Relaxed structures: Pd6Ag2Cu3

The amount of Cd in Pd6Ag2Cu3 was varied, by putting it in place of one Pd atom (next to 3 Ag and 9 Pd) in cells of 33 and 11 atoms. In each cell the atoms and the lattice relaxed.

Cd substituting for Pd (next to 3 Ag and 9 Pd) in Pd6Ag2Cu3 (R-3m), 5.56% Cd, relaxed in r2SCAN:
33
Lattice="-4.1534 -2.398 -0.001 -0.0012 -4.7939 -0.0005 1.3889 0.8019 24.1749" pbc="T T T"
Cu -2.769 -4.795 0.005
Cu -1.385 -2.397 0.005
Cu 0 0 0.005
Pd -2.769 -3.196 2.074
Pd 0 -3.196 2.074
Pd -1.384 -0.799 2.075
Cu -1.385 -3.994 4.144
Cu -2.768 -1.598 4.144
Cu 0.001 -1.598 4.145
Pd -2.768 -4.794 6.201
Pd -1.384 -2.397 6.202
Pd 0.001 0.001 6.199
Ag -2.77 -3.194 8.557
Ag 0.001 -3.198 8.557
Ag -1.38 -0.797 8.557
Pd -1.398 -3.986 10.903
Pd -2.752 -1.589 10.903
Pd 0.002 -1.614 10.904
Pd -2.767 -4.793 13.247
Pd -1.382 -2.396 13.248
Cd 0.003 0.002 13.174
Ag -2.761 -3.198 15.627
Ag 0.002 -3.188 15.627
Ag -1.388 -0.801 15.627
Pd -1.382 -3.994 17.982
Pd -2.766 -1.597 17.982
Pd 0.003 -1.596 17.982
Cu -2.767 -4.792 20.04
Cu -1.381 -2.396 20.041
Cu 0.003 0.002 20.04
Pd -2.765 -3.194 22.11
Pd 0.003 -3.194 22.11
Pd -1.381 -0.797 22.11

Cd substituting for Pd (next to 3 Ag and 9 Pd) in Pd6Ag2Cu3 (R-3m), 5.56% Cd, relaxed in PBEsol:
33
Lattice="-4.1119 -2.374 0.0002 0 -4.748 0.0001 1.3698 0.7909 24.056" pbc="T T T"
Cu -2.741 -4.748 0.005
Cu -1.371 -2.374 0.005
Cu 0 0 0.005
Pd -2.742 -3.165 2.073
Pd 0 -3.166 2.072
Pd -1.37 -0.791 2.073
Cu -1.371 -3.957 4.141
Cu -2.741 -1.583 4.141
Cu 0 -1.583 4.141
Pd -2.741 -4.748 6.198
Pd -1.371 -2.374 6.198
Pd 0 0 6.195
Ag -2.743 -3.164 8.531
Ag 0 -3.168 8.531
Ag -1.369 -0.79 8.531
Pd -1.384 -3.95 10.858
Pd -2.729 -1.576 10.857
Pd 0 -1.598 10.858
Cd 0 0 13.125
Pd -2.742 -4.748 13.172
Pd -1.371 -2.374 13.172
Ag -2.736 -3.169 15.535
Ag -0.001 -3.159 15.535
Ag -1.378 -0.795 15.534
Pd -1.371 -3.957 17.868
Pd -2.742 -1.583 17.868
Pd -0.001 -1.583 17.868
Cu -2.743 -4.748 19.926
Cu -1.371 -2.375 19.926
Cu -0.001 -0.001 19.924
Pd -2.742 -3.166 21.994
Pd -0.001 -3.166 21.993
Pd -1.372 -0.792 21.993

Cd substituting for Pd (next to 3 Ag and 9 Pd) in Pd6Ag2Cu3 (R-3m), 16.7% Cd, relaxed in r2SCAN (doubtful):
11
Lattice="1.4009 2.4265 0 -1.4009 2.4265 0 0 -1.6176 24.1078" pbc="T T T"
Cu 0 0 0.017
Pd 0 1.618 2.064
Cu 0 3.235 4.11
Pd 0 0 6.145
Ag 0 1.618 8.477
Pd 0 3.235 10.818
Cd 0 0 13.13
Ag 0 1.618 15.669
Pd 0 3.235 17.997
Cu 0 0 20.034
Pd 0 1.618 22.078

Cd substituting for Pd (next to 3 Ag and 9 Pd) in Pd6Ag2Cu3 (R-3m), 16.7% Cd, relaxed in PBEsol:
11
Lattice="1.3855 2.3998 0 -1.3855 2.3998 0 0 -1.5999 24.016" pbc="T T T"
Cu 0 0 0.016
Pd 0 1.6 2.064
Cu 0 3.2 4.111
Pd 0 0 6.148
Ag 0 1.6 8.46
Pd 0 3.2 10.782
Cd 0 0 13.089
Ag 0 1.6 15.588
Pd 0 3.2 17.899
Cu 0 0 19.938
Pd 0 1.6 21.984
